Relaxed structures: Hf3ZrO8

In Hf3ZrO8, every Hf atom was replaced by Si, Ti or Ge. Each began in the structure of Hf3ZrO8, and the atoms and the lattice relaxed within its symmetry.

Hf3ZrO8 (P-42m), relaxed in PBEsol (VASP):
{"group": "P-42m", "cell": {"a": 5.036, "c": 5.142}, "sites": [["Hf", "1b", 0.5, 0.5, 0.5], ["Hf", "2e", 0, 0.5, 0], ["O", "4n", 0.248, 0.248, 0.7987], ["O", "4n", 0.2528, 0.2528, 0.2965], ["Zr", "1c", 0, 0, 0.5]]}

Hf3ZrO8 (P-42m), relaxed in SCAN+rVV10 (VASP):
{"group": "P-42m", "cell": {"a": 5.03, "c": 5.177}, "sites": [["Hf", "1b", 0.5, 0.5, 0.5], ["Hf", "2e", 0, 0.5, 0], ["O", "4n", 0.2439, 0.2439, 0.8059], ["O", "4n", 0.2556, 0.2556, 0.3025], ["Zr", "1c", 0, 0, 0.5]]}

Si3ZrO8 (P-42m), unstable to distortion according to a learned potential, relaxed in PBEsol (VASP):
{"group": "P-42m", "cell": {"a": 4.445, "c": 5.906}, "sites": [["O", "4n", 0.2398, 0.2398, 0.8833], ["O", "4n", 0.2807, 0.2807, 0.3521], ["Si", "1b", 0.5, 0.5, 0.5], ["Si", "2e", 0, 0.5, 0], ["Zr", "1c", 0, 0, 0.5]]}

Si3ZrO8 (P-42m), unstable to distortion according to a learned potential, relaxed in SCAN+rVV10 (VASP) (doubtful: it relaxed to a cell whose proportions differ from the given one's by over 8%):
{"group": "P-42m", "cell": {"a": 4.363, "c": 6.406}, "sites": [["O", "4n", 0.2439, 0.2439, 0.8931], ["O", "4n", 0.2821, 0.2821, 0.3601], ["Si", "1b", 0.5, 0.5, 0.5], ["Si", "2e", 0, 0.5, 0], ["Zr", "1c", 0, 0, 0.5]]}

Ti3ZrO8 (P-42m), unstable to distortion according to a learned potential, relaxed in SCAN+rVV10 (VASP):
{"group": "P-42m", "cell": {"a": 4.853, "c": 5.133}, "sites": [["O", "4n", 0.2299, 0.2299, 0.8307], ["O", "4n", 0.2687, 0.2687, 0.3158], ["Ti", "1b", 0.5, 0.5, 0.5], ["Ti", "2e", 0, 0.5, 0], ["Zr", "1c", 0, 0, 0.5]]}

Ge3ZrO8 (P-42m), unstable to distortion according to a learned potential, relaxed in PBEsol (VASP):
{"group": "P-42m", "cell": {"a": 4.709, "c": 5.435}, "sites": [["Ge", "1b", 0.5, 0.5, 0.5], ["Ge", "2e", 0, 0.5, 0], ["O", "4n", 0.2297, 0.2297, 0.8473], ["O", "4n", 0.2722, 0.2722, 0.3335], ["Zr", "1c", 0, 0, 0.5]]}

Ge3ZrO8 (P-42m), unstable to distortion according to a learned potential, relaxed in r2SCAN (our DFT code):
{"group": "P-42m", "cell": {"a": 4.685, "c": 5.574}, "sites": [["Ge", "1b", 0.5, 0.5, 0.5], ["Ge", "2e", 0, 0.5, 0], ["O", "4n", 0.2328, 0.2328, 0.8556], ["O", "4n", 0.2722, 0.2722, 0.3401], ["Zr", "1c", 0, 0, 0.5]]}

Ge3ZrO8 (P-42m), unstable to distortion according to a learned potential, relaxed in SCAN+rVV10 (VASP):
{"group": "P-42m", "cell": {"a": 4.691, "c": 5.487}, "sites": [["Ge", "1b", 0.5, 0.5, 0.5], ["Ge", "2e", 0, 0.5, 0], ["O", "4n", 0.2312, 0.2312, 0.8519], ["O", "4n", 0.2724, 0.2724, 0.3366], ["Zr", "1c", 0, 0, 0.5]]}

Ge3ZrO8 (P-42m), held on the lattice of Hf3ZrO8, relaxed in PBEsol (VASP):
{"group": "P-42m", "cell": {"a": 5.036, "c": 5.142}, "sites": [["Ge", "1b", 0.5, 0.5, 0.5], ["Ge", "2e", 0, 0.5, 0], ["O", "4n", 0.2243, 0.2243, 0.8412], ["O", "4n", 0.2746, 0.2746, 0.3342], ["Zr", "1c", 0, 0, 0.5]]}

Ge3ZrO8 (P-42m), held on the lattice of Hf3ZrO8, relaxed in r2SCAN (our DFT code):
{"group": "P-42m", "cell": {"a": 5.067, "c": 5.209}, "sites": [["Ge", "1b", 0.5, 0.5, 0.5], ["Ge", "2e", 0, 0.5, 0], ["O", "4n", 0.2265, 0.2265, 0.85], ["O", "4n", 0.2746, 0.2746, 0.3429], ["Zr", "1c", 0, 0, 0.5]]}

Ge3ZrO8 (P-42m), held on the lattice of Hf3ZrO8, relaxed in SCAN+rVV10 (VASP):
{"group": "P-42m", "cell": {"a": 5.03, "c": 5.178}, "sites": [["Ge", "1b", 0.5, 0.5, 0.5], ["Ge", "2e", 0, 0.5, 0], ["O", "4n", 0.2257, 0.2257, 0.8464], ["O", "4n", 0.2748, 0.2748, 0.3385], ["Zr", "1c", 0, 0, 0.5]]}
